Relaxed structures: La2Te3MoO12

In La2Te3MoO12, one Te atom in 12 (6-fold site) was replaced by Sb or Bi. All runs used one cell of 72 atoms, in which the atoms and the lattice relaxed.

La2Te3MoO12 (Pnma), relaxed in HSE06:
{"group": "Pnma", "cell": {"a": 7.412, "b": 11.704, "c": 13.666}, "sites": [["La", "8d", 0.0937, 0.5839, 0.3702], ["Mo", "4c", 0.145, 0.25, 0.406], ["O", "4c", 0.0146, 0.75, 0.2572], ["O", "4c", 0.0499, 0.25, 0.526], ["O", "4c", 0.1233, 0.75, 0.9183], ["O", "4c", 0.212, 0.25, 0.9094], ["O", "8d", 0.0217, 0.0694, 0.8988], ["O", "8d", 0.0761, 0.1278, 0.3408], ["O", "8d", 0.1763, 0.5003, 0.5287], ["O", "8d", 0.2276, 0.0403, 0.7191], ["Te", "4c", 0.0322, 0.75, 0.1212], ["Te", "8d", 0.1562, 0.0435, 0.1224]]}

La2Te3MoO12 (Pnma), relaxed in PBEsol:
{"group": "Pnma", "cell": {"a": 7.317, "b": 11.663, "c": 13.468}, "sites": [["La", "8d", 0.0912, 0.5849, 0.3689], ["Mo", "4c", 0.1475, 0.25, 0.4034], ["O", "4c", 0.0103, 0.75, 0.2568], ["O", "4c", 0.0557, 0.25, 0.5268], ["O", "4c", 0.1142, 0.75, 0.9163], ["O", "4c", 0.2164, 0.25, 0.9161], ["O", "8d", 0.0294, 0.0684, 0.9032], ["O", "8d", 0.0753, 0.1271, 0.3366], ["O", "8d", 0.173, 0.0019, 0.5267], ["O", "8d", 0.229, 0.0423, 0.7188], ["Te", "4c", 0.0336, 0.75, 0.1172], ["Te", "8d", 0.1539, 0.0456, 0.1203]]}

La2Te3MoO12 (Pnma), relaxed in r2SCAN:
{"group": "Pnma", "cell": {"a": 7.377, "b": 11.71, "c": 13.644}, "sites": [["La", "8d", 0.0944, 0.5841, 0.3697], ["Mo", "4c", 0.1436, 0.25, 0.4048], ["O", "4c", 0.0127, 0.75, 0.2567], ["O", "4c", 0.0496, 0.25, 0.5262], ["O", "4c", 0.1212, 0.75, 0.9168], ["O", "4c", 0.2113, 0.25, 0.9126], ["O", "8d", 0.0246, 0.0684, 0.8995], ["O", "8d", 0.0723, 0.1274, 0.3391], ["O", "8d", 0.1765, 0.0022, 0.5276], ["O", "8d", 0.2269, 0.0407, 0.7188], ["Te", "4c", 0.0346, 0.75, 0.12], ["Te", "8d", 0.1563, 0.0446, 0.1217]]}

La2Te3MoO12 (Pnma), relaxed in HISS:
{"group": "Pnma", "cell": {"a": 7.366, "b": 11.662, "c": 13.603}, "sites": [["La", "8d", 0.0933, 0.5841, 0.3701], ["Mo", "4c", 0.1427, 0.25, 0.4053], ["O", "4c", 0.0152, 0.75, 0.2559], ["O", "4c", 0.049, 0.25, 0.5255], ["O", "4c", 0.1257, 0.75, 0.9166], ["O", "4c", 0.2106, 0.25, 0.9102], ["O", "8d", 0.0208, 0.0698, 0.8984], ["O", "8d", 0.0723, 0.1281, 0.3406], ["O", "8d", 0.178, 0.0007, 0.5285], ["O", "8d", 0.2279, 0.0395, 0.7187], ["Te", "4c", 0.0327, 0.75, 0.1205], ["Te", "8d", 0.1558, 0.0434, 0.122]]}

Sb substituting for Te (6-fold site) in La2Te3MoO12 (Pnma), 1 in 12, spin-polarized, relaxed in HSE06:
72
Lattice="7.4518 0 -0.0232 0 11.6961 0 -0.0421 0 13.6448" pbc="T T T"
O 3.375 8.772 0.34
O 2.44 5.866 0.391
O 2.44 11.678 0.391
O 6.53 2.924 1.132
O 5.906 8.772 1.134
Mo 4.811 2.924 1.284
O 7.323 6.653 1.369
O 7.323 10.891 1.369
Te 0.255 8.772 1.615
Te 1.205 0.507 1.671
Te 1.205 5.341 1.671
La 4.446 6.851 1.775
La 4.446 10.693 1.775
O 4.289 1.495 2.168
O 4.289 4.353 2.168
O 2.056 6.317 3.005
O 2.056 11.227 3.005
O 3.913 8.772 3.263
O 0.094 8.772 3.466
O 5.746 6.304 3.83
O 5.746 11.24 3.83
O 0.593 1.497 4.651
O 0.593 4.351 4.651
La 0.671 6.837 5.029
La 0.671 10.707 5.029
Te 4.868 0.509 5.147
Te 4.868 5.339 5.147
Sb 3.871 8.772 5.19
O 3.592 6.685 5.513
O 3.592 10.859 5.513
Mo 1.082 2.924 5.551
O 2.017 8.772 5.565
O 2.799 2.924 5.749
O 6.137 0.059 6.415
O 6.137 5.789 6.415
O 7 8.772 6.392
O 0.35 2.924 7.184
O 1.271 5.902 7.234
O 1.271 11.642 7.234
O 4.449 8.772 7.505
Mo 6.164 8.772 7.948
O 5.272 2.924 8.079
O 3.84 0.812 8.222
O 3.84 5.036 8.222
Te 3.456 2.924 8.479
Te 2.539 6.375 8.499
Te 2.539 11.169 8.499
La 6.73 0.988 8.588
La 6.73 4.86 8.588
O 6.582 7.362 8.889
O 6.582 10.183 8.889
O 1.644 0.414 9.831
O 1.644 5.434 9.831
O 7.342 2.924 10.132
O 3.565 2.924 10.339
O 5.423 0.506 10.663
O 5.423 5.342 10.663
O 3.197 7.342 11.452
O 3.197 10.203 11.452
La 3.009 0.982 11.882
La 3.009 4.866 11.882
Te 7.202 2.924 11.992
Te 6.263 6.34 11.985
Te 6.263 11.204 11.985
O 0.146 0.813 12.304
O 0.146 5.035 12.304
Mo 2.663 8.772 12.332
O 1.562 2.924 12.43
O 0.943 8.772 12.455
O 5.018 0.016 13.257
O 4.071 2.924 13.281
O 5.018 5.832 13.257

Sb substituting for Te (6-fold site) in La2Te3MoO12 (Pnma), 1 in 12, spin-polarized, relaxed in PBEsol:
72
Lattice="7.3528 0 -0.0214 0 11.6664 0 -0.0389 0 13.4384" pbc="T T T"
O 2.427 5.882 0.355
O 3.281 8.75 0.354
O 2.427 11.618 0.355
O 5.79 8.75 1.025
O 6.508 2.917 1.142
Mo 4.763 2.917 1.295
O 7.164 6.625 1.295
O 7.164 10.874 1.295
Te 0.257 8.75 1.535
Te 1.171 0.528 1.618
Te 1.171 5.306 1.618
La 4.366 6.842 1.76
La 4.366 10.658 1.76
O 4.22 1.484 2.188
O 4.22 4.349 2.188
O 2.018 6.326 2.956
O 2.018 11.173 2.956
O 3.832 8.75 3.231
O 0.057 8.75 3.406
O 5.646 6.307 3.777
O 5.646 11.192 3.777
O 0.579 1.486 4.512
O 0.579 4.347 4.512
La 0.633 6.828 4.936
La 0.633 10.672 4.936
Te 4.773 0.534 5.101
Te 4.773 5.299 5.101
Sb 3.818 8.75 5.176
Mo 1.085 2.917 5.423
O 3.476 6.653 5.499
O 3.476 10.847 5.499
O 2.828 2.917 5.626
O 1.943 8.75 5.572
O 6.078 0.041 6.342
O 6.078 5.793 6.342
O 6.841 8.75 6.275
O 0.389 2.917 7.078
O 1.235 5.844 7.087
O 1.235 11.656 7.087
O 4.346 8.75 7.513
O 5.242 2.917 7.866
Mo 6.098 8.75 7.89
O 3.856 0.802 8.031
O 3.856 5.031 8.031
Te 3.406 2.917 8.293
Te 2.527 6.375 8.33
Te 2.527 11.124 8.33
La 6.667 0.998 8.476
La 6.667 4.835 8.476
O 6.56 7.331 8.825
O 6.56 10.169 8.825
O 1.643 0.443 9.673
O 1.643 5.39 9.673
O 7.28 2.917 9.985
O 3.551 2.917 10.175
O 5.361 0.525 10.504
O 5.361 5.308 10.504
O 3.167 7.316 11.229
O 3.167 10.183 11.229
La 2.988 0.991 11.681
La 2.988 4.842 11.681
Te 6.197 6.347 11.833
Te 6.197 11.153 11.833
Te 7.098 2.917 11.866
Mo 2.612 8.75 12.116
O 0.202 0.801 12.172
O 0.202 5.032 12.172
O 0.866 8.75 12.24
O 1.576 2.917 12.335
O 4.93 0.048 13.086
O 4.064 2.917 13.064
O 4.93 5.785 13.086

Sb substituting for Te (6-fold site) in La2Te3MoO12 (Pnma), 1 in 12, spin-polarized, relaxed in r2SCAN:
72
Lattice="7.4038 0 -0.0217 0 11.7062 0 -0.0391 0 13.638" pbc="T T T"
O 3.355 8.78 0.345
O 2.422 5.9 0.377
O 2.422 11.659 0.377
O 6.511 2.927 1.146
O 5.876 8.78 1.09
Mo 4.776 2.927 1.293
O 7.254 6.649 1.368
O 7.254 10.911 1.368
Te 0.274 8.78 1.601
Te 1.199 0.52 1.663
Te 1.199 5.333 1.663
La 4.429 6.857 1.779
La 4.429 10.702 1.779
O 4.239 1.492 2.185
O 4.239 4.361 2.185
O 2.054 6.325 2.998
O 2.054 11.234 2.998
O 3.877 8.78 3.268
O 0.081 8.78 3.459
O 5.716 6.311 3.833
O 5.716 11.249 3.833
O 0.568 1.494 4.625
O 0.568 4.359 4.625
La 0.678 6.843 5.02
La 0.678 10.716 5.02
Te 4.833 0.522 5.152
Te 4.833 5.331 5.152
Sb 3.869 8.78 5.206
Mo 1.068 2.927 5.535
O 3.541 6.681 5.513
O 3.541 10.878 5.513
O 2.01 8.78 5.6
O 2.801 2.927 5.736
O 6.094 0.03 6.426
O 6.094 5.823 6.426
O 6.958 8.78 6.391
O 0.342 2.927 7.181
O 1.265 5.879 7.218
O 1.265 11.68 7.218
O 4.4 8.78 7.512
O 5.233 2.927 8.036
Mo 6.132 8.78 7.962
O 3.838 0.803 8.214
O 3.838 5.05 8.214
Te 3.413 2.927 8.463
Te 2.524 6.395 8.488
Te 2.524 11.164 8.488
La 6.679 0.99 8.591
La 6.679 4.863 8.591
O 6.557 7.363 8.914
O 6.557 10.197 8.914
O 1.624 0.41 9.825
O 1.624 5.443 9.825
O 7.315 2.927 10.133
O 3.551 2.927 10.33
O 5.381 0.517 10.666
O 5.381 5.336 10.666
O 3.212 7.343 11.428
O 3.212 10.216 11.428
La 2.983 0.983 11.871
La 2.983 4.87 11.871
Te 7.14 2.927 12
Te 6.225 6.357 11.985
Te 6.225 11.202 11.985
O 0.171 0.804 12.303
O 0.171 5.049 12.303
Mo 2.662 8.78 12.315
O 0.925 8.78 12.429
O 1.551 2.927 12.469
O 4.992 0.043 13.266
O 4.05 2.927 13.27
O 4.992 5.81 13.266

Sb substituting for Te (6-fold site) in La2Te3MoO12 (Pnma), 1 in 12, spin-polarized, relaxed in HISS:
72
Lattice="7.4026 0 -0.0231 0 11.6564 0 -0.0419 0 13.5822" pbc="T T T"
O 3.357 8.742 0.332
O 2.412 5.857 0.387
O 2.412 11.627 0.387
O 5.877 8.742 1.119
O 6.472 2.914 1.152
Mo 4.764 2.914 1.285
O 7.283 6.636 1.371
O 7.283 10.848 1.371
Te 0.258 8.742 1.598
Te 1.195 0.503 1.66
Te 1.195 5.325 1.66
La 4.415 6.829 1.769
La 4.415 10.656 1.769
O 4.232 1.494 2.158
O 4.232 4.334 2.158
O 2.042 6.286 2.987
O 2.042 11.199 2.987
O 3.891 8.742 3.265
O 0.1 8.742 3.434
O 5.705 6.271 3.816
O 5.705 11.214 3.816
O 0.565 1.495 4.625
O 0.565 4.333 4.625
La 0.664 6.815 5.005
La 0.664 10.669 5.005
Te 4.83 0.504 5.13
Te 4.83 5.324 5.13
Sb 3.85 8.742 5.174
Mo 1.06 2.914 5.515
O 3.577 6.671 5.484
O 3.577 10.813 5.484
O 2.015 8.742 5.551
O 2.766 2.914 5.701
O 6.087 0.048 6.387
O 6.087 5.78 6.387
O 6.961 8.742 6.375
O 0.343 2.914 7.144
O 1.277 5.877 7.201
O 1.277 11.608 7.201
O 4.425 8.742 7.465
Mo 6.126 8.742 7.918
O 5.229 2.914 8.034
O 3.809 0.814 8.188
O 3.809 5.014 8.188
Te 3.43 2.914 8.43
La 6.689 0.985 8.55
La 6.689 4.843 8.55
Te 2.53 6.355 8.456
Te 2.53 11.13 8.456
O 6.541 7.34 8.854
O 6.541 10.145 8.854
O 1.637 0.398 9.78
O 1.637 5.43 9.78
O 7.292 2.914 10.104
O 3.534 2.914 10.274
O 5.387 0.501 10.621
O 5.387 5.327 10.621
O 3.206 7.32 11.397
O 3.206 10.165 11.397
La 2.992 0.98 11.827
La 2.992 4.848 11.827
Te 7.152 2.914 11.948
Te 6.224 6.316 11.933
Te 6.224 11.168 11.933
O 0.139 0.816 12.24
O 0.139 5.012 12.24
Mo 2.665 8.742 12.266
O 1.544 2.914 12.386
O 0.956 8.742 12.371
O 4.998 0.025 13.2
O 4.043 2.914 13.224
O 4.998 5.803 13.2

Bi substituting for Te (6-fold site) in La2Te3MoO12 (Pnma), 1 in 12, spin-polarized, relaxed in HSE06:
72
Lattice="7.4328 0 -0.0337 0 11.724 0 -0.0618 0 13.695" pbc="T T T"
O 3.389 8.793 0.327
O 2.444 5.872 0.402
O 2.444 11.714 0.402
O 6.563 2.931 1.066
O 5.918 8.793 1.12
Mo 4.846 2.931 1.252
O 7.316 6.665 1.406
O 7.316 10.921 1.406
Te 0.276 8.793 1.64
Te 1.22 0.512 1.696
Te 1.22 5.35 1.696
La 4.471 6.851 1.74
La 4.471 10.735 1.74
O 4.345 1.501 2.147
O 4.345 4.361 2.147
O 2.077 6.312 3.033
O 2.077 11.274 3.033
O 3.848 8.793 3.153
O 0.087 8.793 3.488
O 5.653 6.384 3.881
O 5.653 11.202 3.881
O 0.551 1.503 4.654
O 0.551 4.359 4.654
La 0.662 6.846 5.059
La 0.662 10.74 5.059
Te 4.824 0.54 5.163
Te 4.824 5.322 5.163
Bi 3.91 8.793 5.22
Mo 1.042 2.931 5.556
O 3.516 6.597 5.612
O 1.947 8.793 5.617
O 3.516 10.989 5.612
O 2.758 2.931 5.752
O 6.096 0.083 6.428
O 6.096 5.779 6.428
O 6.912 8.793 6.387
O 0.313 2.931 7.188
O 1.231 5.889 7.265
O 1.231 11.697 7.265
O 4.43 8.793 7.632
Mo 6.159 8.793 7.989
O 5.236 2.931 8.102
O 3.816 0.829 8.259
O 3.816 5.033 8.259
Te 3.423 2.931 8.516
Te 2.513 6.374 8.512
Te 2.513 11.212 8.512
La 6.691 0.996 8.597
La 6.691 4.866 8.597
O 6.61 7.382 8.913
O 6.61 10.204 8.913
O 1.628 0.419 9.859
O 1.628 5.443 9.859
O 7.313 2.931 10.144
O 3.541 2.931 10.375
O 5.39 0.496 10.672
O 5.39 5.366 10.672
O 3.149 7.36 11.499
O 3.149 10.226 11.499
La 2.977 0.981 11.914
La 2.977 4.881 11.914
Te 7.17 2.931 12.003
Te 6.243 6.355 11.99
Te 6.243 11.231 11.99
O 0.14 0.817 12.321
O 0.14 5.045 12.321
Mo 2.63 8.793 12.383
O 1.547 2.931 12.458
O 0.911 8.793 12.54
O 5.005 0.014 13.271
O 4.056 2.931 13.315
O 5.005 5.848 13.271

Bi substituting for Te (6-fold site) in La2Te3MoO12 (Pnma), 1 in 12, spin-polarized, relaxed in PBEsol:
72
Lattice="7.3229 0 -0.0308 0 11.6851 0 -0.0564 0 13.4958" pbc="T T T"
O 3.291 8.764 0.325
O 2.423 5.872 0.375
O 2.423 11.656 0.375
O 5.797 8.764 1.008
O 6.541 2.921 1.069
Mo 4.799 2.921 1.273
O 7.15 6.629 1.355
O 7.15 10.899 1.355
Te 0.281 8.764 1.562
Te 1.185 0.54 1.662
Te 1.185 5.303 1.662
La 4.375 6.848 1.727
La 4.375 10.679 1.727
O 4.288 1.487 2.18
O 4.288 4.356 2.18
O 2.047 6.306 3.001
O 2.047 11.222 3.001
O 3.757 8.764 3.109
O 0.055 8.764 3.43
O 5.536 6.408 3.845
O 5.536 11.12 3.845
O 0.526 1.491 4.513
O 0.526 4.352 4.513
La 0.617 6.837 4.971
La 0.617 10.69 4.971
Te 4.72 0.558 5.116
Te 4.72 5.284 5.116
Bi 3.876 8.764 5.174
Mo 1.04 2.921 5.426
O 2.784 2.921 5.62
O 3.407 6.581 5.612
O 1.876 8.764 5.628
O 3.407 10.947 5.612
O 6.689 8.764 6.242
O 6.032 0.079 6.354
O 6.032 5.763 6.354
O 1.204 0.035 7.106
O 0.349 2.921 7.079
O 1.204 5.807 7.106
O 4.339 8.764 7.753
O 5.2 2.921 7.892
Mo 6.096 8.764 7.937
O 3.832 0.82 8.074
O 3.832 5.022 8.074
Te 3.369 2.921 8.34
Te 2.496 6.367 8.34
Te 2.496 11.161 8.34
La 6.622 1.007 8.493
La 6.622 4.836 8.493
O 6.63 7.343 8.835
O 6.63 10.184 8.835
O 1.627 0.462 9.696
O 1.627 5.381 9.696
O 7.232 2.921 10.004
O 3.528 2.921 10.222
O 5.31 0.499 10.512
O 5.31 5.343 10.512
O 3.091 7.326 11.273
O 3.091 10.201 11.273
La 2.948 0.988 11.72
La 2.948 4.855 11.72
Te 6.167 6.365 11.837
Te 6.167 11.163 11.837
Te 7.051 2.921 11.886
O 0.192 0.8 12.185
O 0.192 5.042 12.185
Mo 2.56 8.764 12.165
O 0.816 8.764 12.343
O 1.558 2.921 12.366
O 4.909 0.035 13.101
O 4.041 2.921 13.119
O 4.909 5.808 13.101

Bi substituting for Te (6-fold site) in La2Te3MoO12 (Pnma), 1 in 12, spin-polarized, relaxed in r2SCAN:
72
Lattice="7.386 0 -0.0337 0 11.7268 0 -0.0615 0 13.6872" pbc="T T T"
O 3.372 8.795 0.322
O 2.426 5.899 0.388
O 2.426 11.691 0.388
O 6.548 2.932 1.075
O 5.89 8.795 1.073
Mo 4.814 2.932 1.265
O 7.25 6.655 1.406
O 7.25 10.935 1.406
Te 0.295 8.795 1.626
Te 1.215 0.529 1.689
Te 1.215 5.335 1.689
La 4.447 6.858 1.743
La 4.447 10.732 1.743
O 4.304 1.496 2.169
O 4.304 4.368 2.169
O 2.077 6.311 3.028
O 2.077 11.279 3.028
O 3.81 8.795 3.149
O 0.074 8.795 3.48
O 5.619 6.402 3.89
O 5.619 11.189 3.89
O 0.513 1.498 4.625
O 0.513 4.365 4.625
La 0.665 6.849 5.05
La 0.665 10.741 5.05
Te 4.79 0.552 5.164
Te 4.79 5.312 5.164
Bi 3.918 8.795 5.22
Mo 1.02 2.932 5.535
O 3.466 6.59 5.61
O 3.466 11 5.61
O 2.754 2.932 5.727
O 1.941 8.795 5.651
O 6.051 0.058 6.438
O 6.051 5.806 6.438
O 6.852 8.795 6.37
O 1.226 0.009 7.243
O 0.302 2.932 7.182
O 1.226 5.855 7.243
O 4.396 8.795 7.697
Mo 6.142 8.795 8.008
O 5.195 2.932 8.054
O 3.812 0.819 8.249
O 3.812 5.045 8.249
Te 3.379 2.932 8.498
Te 2.492 6.388 8.501
Te 2.492 11.202 8.501
La 6.641 0.997 8.6
La 6.641 4.866 8.6
O 6.621 7.377 8.934
O 6.621 10.214 8.934
O 1.606 0.426 9.849
O 1.606 5.437 9.849
O 7.278 2.932 10.143
O 3.53 2.932 10.364
O 5.344 0.499 10.672
O 5.344 5.365 10.672
O 3.149 7.356 11.466
O 3.149 10.234 11.466
La 2.951 0.982 11.901
La 2.951 4.881 11.901
Te 7.105 2.932 12.011
Te 6.203 6.372 11.989
Te 6.203 11.218 11.989
O 0.158 0.806 12.321
O 0.158 5.058 12.321
Mo 2.619 8.795 12.358
O 1.532 2.932 12.493
O 0.884 8.795 12.519
O 4.974 0.037 13.276
O 4.03 2.932 13.308
O 4.974 5.827 13.276
